Relaxed structures: K2CuVSe4

Films of K2CuVSe4 with (100) faces were cut to different thicknesses. Each has the bulk's composition, and bare surfaces. The in-plane lattice was held at the bulk's, and all atoms relaxed.

K2CuVSe4 (Fddd), relaxed in r2SCAN:
{"group": "Fddd", "origin": 2, "cell": {"a": 5.609, "b": 13.403, "c": 23.584}, "sites": [["Cu", "8b", 0.125, 0.125, 0.625], ["K", "16g", 0.125, 0.125, 0.3054], ["Se", "32h", 0.1084, 0.2752, 0.4313], ["V", "8a", 0.125, 0.125, 0.125]]}

K2CuVSe4 (Fddd), relaxed in PBEsol:
{"group": "Fddd", "origin": 2, "cell": {"a": 5.548, "b": 13.125, "c": 23.214}, "sites": [["Cu", "8b", 0.125, 0.125, 0.625], ["K", "16g", 0.125, 0.125, 0.3056], ["Se", "32h", 0.1108, 0.2734, 0.4322], ["V", "8a", 0.125, 0.125, 0.125]]}

The (100) surface of K2CuVSe4 (Fddd), 4.2 Å film, spin-polarized, relaxed in r2SCAN:
24
Lattice="13.5656 -0.0268 0 -6.5962 11.6653 0 0 0 15.9322" pbc="T T F"
V 6.783 -0.013 5.49
Se 1.019 0.604 6.016
Se 5.95 11.034 6.016
K 10.623 2.114 6.613
K -3.654 9.524 6.613
Se -1.469 5.325 6.684
Se 8.438 6.314 6.684
Se 4.961 0.723 6.842
Se 2.009 10.915 6.842
Cu 3.485 5.819 7.906
Cu 0 0 7.966
Cu 6.783 -0.013 8.026
K 6.586 3.724 7.966
V -3.298 5.833 7.966
K 0.384 7.914 7.966
Se 3.177 3.878 9.09
Se 3.793 7.76 9.09
Se 9.76 3.977 9.248
Se -2.791 7.662 9.248
K -0.318 3.625 9.319
K 7.288 8.013 9.319
Se 1.043 0.562 9.916
Se 5.926 11.077 9.916
V 3.485 5.819 10.442

The (100) surface of K2CuVSe4 (Fddd), 4.2 Å film, spin-polarized, relaxed in PBEsol:
24
Lattice="13.334 0.0006 0 -6.4605 11.4252 0 0 0 15.9322" pbc="T T F"
V 6.667 0 5.562
Se 1.015 0.619 6.016
Se 5.858 10.807 6.016
K 10.478 2.113 6.591
K -3.605 9.313 6.591
Se -1.412 5.208 6.684
Se 8.285 6.218 6.684
Se 4.883 0.754 6.882
Se 1.99 10.671 6.882
Cu 3.437 5.713 7.85
Cu 0 0 7.966
K 6.53 3.693 7.966
V -3.23 5.713 7.966
K 0.343 7.733 7.966
Cu 6.667 0 8.082
Se 3.164 3.796 9.05
Se 3.71 7.63 9.05
Se 9.599 3.895 9.248
Se -2.725 7.531 9.248
K -0.338 3.536 9.341
K 7.212 7.89 9.341
Se 1.054 0.551 9.916
Se 5.819 10.875 9.916
V 3.437 5.713 10.37

The (100) surface of K2CuVSe4 (Fddd), 5.5 Å film, spin-polarized, relaxed in r2SCAN:
32
Lattice="13.5656 -0.0268 0 -6.5962 11.6653 0 0 0 17.3193" pbc="T T F"
V 6.783 -0.013 5.069
Se 5.089 0.908 6.26
Se 1.881 10.73 6.26
Se -1.515 5.347 6.673
Se 8.485 6.291 6.673
Cu 3.485 5.819 6.86
K 10.884 1.465 7.272
K -3.915 10.174 7.272
Se 0.663 1.05 7.563
Se 6.306 10.589 7.563
Cu 6.783 -0.013 7.684
V -3.298 5.833 7.934
K 6.636 3.761 7.954
Se 3.009 3.924 7.985
Se 3.96 7.715 7.985
K 0.334 7.877 7.954
Se 9.792 3.911 9.334
Se -2.822 7.728 9.334
K -0.147 3.775 9.365
V 3.485 5.819 9.386
K 7.116 7.864 9.365
Cu 0 0 9.635
Se 7.446 1.036 9.756
Se -0.476 10.602 9.756
K 4.101 1.478 10.047
K 2.868 10.16 10.047
Cu -3.298 5.833 10.459
Se 5.267 5.334 10.646
Se 1.702 6.305 10.646
Se 11.871 0.895 11.059
Se -4.902 10.744 11.059
V 0 0 12.25

The (100) surface of K2CuVSe4 (Fddd), 5.5 Å film, spin-polarized, relaxed in PBEsol:
32
Lattice="13.334 0.0006 0 -6.4605 11.4252 0 0 0 17.3193" pbc="T T F"
V 6.667 0 5.086
Se 4.979 0.911 6.269
Se 1.894 10.515 6.269
Se -1.491 5.14 6.752
Cu 3.437 5.713 6.794
Se 8.365 6.285 6.752
K 10.708 1.512 7.322
K -3.834 9.914 7.322
Se 0.672 1.052 7.602
Se 6.201 10.374 7.602
Cu 6.667 0 7.672
K 6.521 3.717 7.86
Se 2.869 3.839 7.9
Se 4.005 7.587 7.9
K 0.352 7.709 7.86
V -3.23 5.713 8.029
V 3.437 5.713 9.291
Se 9.536 3.839 9.419
Se -2.662 7.587 9.419
K -0.146 3.717 9.459
K 7.019 7.709 9.459
Cu 0 0 9.647
Se 7.339 1.052 9.717
Se -0.466 10.374 9.717
K 4.04 1.511 9.997
K 2.833 9.914 9.997
Cu -3.23 5.713 10.525
Se 5.176 5.141 10.568
Se 1.698 6.285 10.568
Se 11.646 0.911 11.05
Se -4.773 10.515 11.05
V 0 0 12.233

The (100) surface of K2CuVSe4 (Fddd), 6.9 Å film, spin-polarized, relaxed in r2SCAN:
40
Lattice="13.5656 -0.0268 0 -6.5962 11.6653 0 0 0 18.7064" pbc="T T F"
Se 0.719 0.952 6.237
Se 6.251 10.687 6.237
Se -1.454 5.421 6.453
Se 8.423 6.217 6.453
V 6.783 -0.013 6.556
K 11.096 1.855 6.592
K -4.126 9.784 6.592
Cu 3.485 5.819 6.772
V -3.298 5.833 7.674
Se 4.952 0.532 7.78
Se 2.017 11.107 7.78
Se 2.993 3.957 7.951
Se 3.976 7.681 7.951
K 6.661 3.689 8.095
K 0.309 7.95 8.095
Cu 0 0 8.323
Se 9.879 3.938 9.022
Se -2.909 7.701 9.022
Cu 6.783 -0.013 9.353
K -0.144 3.767 9.353
V 3.485 5.819 9.353
K 7.114 7.871 9.353
Se 11.764 0.603 9.684
Se -4.795 11.035 9.684
Cu -3.298 5.833 10.383
K 3.673 2 10.611
K 3.296 9.639 10.611
Se 5.333 5.28 10.756
Se 1.636 6.358 10.756
Se 7.259 1.836 10.926
Se -0.29 9.802 10.926
V 0 0 11.033
Cu 3.485 5.819 11.935
K 10.607 2.72 12.114
K -3.638 8.919 12.114
V 6.783 -0.013 12.151
Se 0.598 1.792 12.253
Se 6.371 9.846 12.253
Se 9.081 5.681 12.47
Se -2.112 5.958 12.47

The (100) surface of K2CuVSe4 (Fddd), 6.9 Å film, spin-polarized, relaxed in PBEsol (doubtful):
40
Lattice="13.334 0.0006 0 -6.4605 11.4252 0 0 0 18.7064" pbc="T T F"
Se 0.716 0.966 6.284
Se 6.157 10.46 6.284
Se -1.388 5.326 6.461
Se 8.261 6.1 6.461
V 6.667 0 6.612
K 10.952 1.878 6.57
K -4.079 9.548 6.57
Cu 3.437 5.713 6.827
V -3.23 5.713 7.689
Se 4.847 0.555 7.814
Se 2.027 10.871 7.814
Se 2.953 3.851 7.987
Se 3.92 7.575 7.987
K 6.617 3.616 8.051
K 0.256 7.81 8.051
Cu 0 0 8.355
Se 9.737 3.836 9.02
Se -2.864 7.59 9.02
Cu 6.667 0 9.353
K -0.179 3.668 9.353
V 3.437 5.713 9.353
K 7.052 7.757 9.353
Se 11.536 0.654 9.686
Se -4.663 10.771 9.686
Cu -3.23 5.713 10.351
K 3.594 1.906 10.655
Se 5.281 5.168 10.72
Se 1.592 6.258 10.72
K 3.279 9.519 10.655
Se 7.13 1.846 10.892
Se -0.257 9.58 10.892
V 0 0 11.017
Cu 3.437 5.713 11.88
V 6.667 0 12.095
K 10.485 2.704 12.137
K -3.612 8.721 12.137
Se 0.619 1.778 12.245
Se 6.255 9.648 12.245
Se 8.907 5.597 12.422
Se -2.033 5.829 12.422
